Relaxed structures: TiTaSiGe

Biaxial strain was applied to TiTaSiGe in the (001) plane. Positive strain is tensile. Indices refer to the conventional cell of the ordered crystal (Pmmm). The atoms and the rest of the lattice relaxed, so that the only stress is the imposed one.

TiTaSiGe (Pmmm), unstable to distortion according to a learned potential, relaxed in PBEsol (VASP):
{"group": "Pmmm", "cell": {"a": 3.573, "b": 4.591, "c": 7.519}, "sites": [["Ge", "2t", 0.5, 0.5, 0.2442], ["Si", "2q", 0, 0, 0.2551], ["Ta", "1b", 0.5, 0, 0], ["Ta", "1g", 0, 0.5, 0.5], ["Ti", "1d", 0.5, 0, 0.5], ["Ti", "1e", 0, 0.5, 0]]}

TiTaSiGe (Pmmm), +0.75% biaxial strain in the (001) plane, relaxed in PBEsol (VASP):
{"group": "Pmmm", "cell": {"a": 3.6, "b": 4.625, "c": 7.466}, "sites": [["Ge", "2t", 0.5, 0.5, 0.2441], ["Si", "2q", 0, 0, 0.2552], ["Ta", "1b", 0.5, 0, 0], ["Ta", "1g", 0, 0.5, 0.5], ["Ti", "1d", 0.5, 0, 0.5], ["Ti", "1e", 0, 0.5, 0]]}

TiTaSiGe (Pmmm), +1.5% biaxial strain in the (001) plane, relaxed in PBEsol (VASP):
{"group": "Pmmm", "cell": {"a": 3.627, "b": 4.66, "c": 7.413}, "sites": [["Ge", "2t", 0.5, 0.5, 0.244], ["Si", "2q", 0, 0, 0.2553], ["Ta", "1b", 0.5, 0, 0], ["Ta", "1g", 0, 0.5, 0.5], ["Ti", "1d", 0.5, 0, 0.5], ["Ti", "1e", 0, 0.5, 0]]}

TiTaSiGe (Pmmm), +2.25% biaxial strain in the (001) plane, relaxed in PBEsol (VASP):
{"group": "Pmmm", "cell": {"a": 3.653, "b": 4.694, "c": 7.359}, "sites": [["Ge", "2t", 0.5, 0.5, 0.2439], ["Si", "2q", 0, 0, 0.2554], ["Ta", "1b", 0.5, 0, 0], ["Ta", "1g", 0, 0.5, 0.5], ["Ti", "1d", 0.5, 0, 0.5], ["Ti", "1e", 0, 0.5, 0]]}

TiTaSiGe (Pmmm), +2.25% biaxial strain in the (001) plane, other dimensions held, relaxed in PBEsol (VASP):
{"group": "Pmmm", "cell": {"a": 3.653, "b": 4.694, "c": 7.519}, "sites": [["Ge", "2t", 0.5, 0.5, 0.2443], ["Si", "2q", 0, 0, 0.2549], ["Ta", "1b", 0.5, 0, 0], ["Ta", "1g", 0, 0.5, 0.5], ["Ti", "1d", 0.5, 0, 0.5], ["Ti", "1e", 0, 0.5, 0]]}
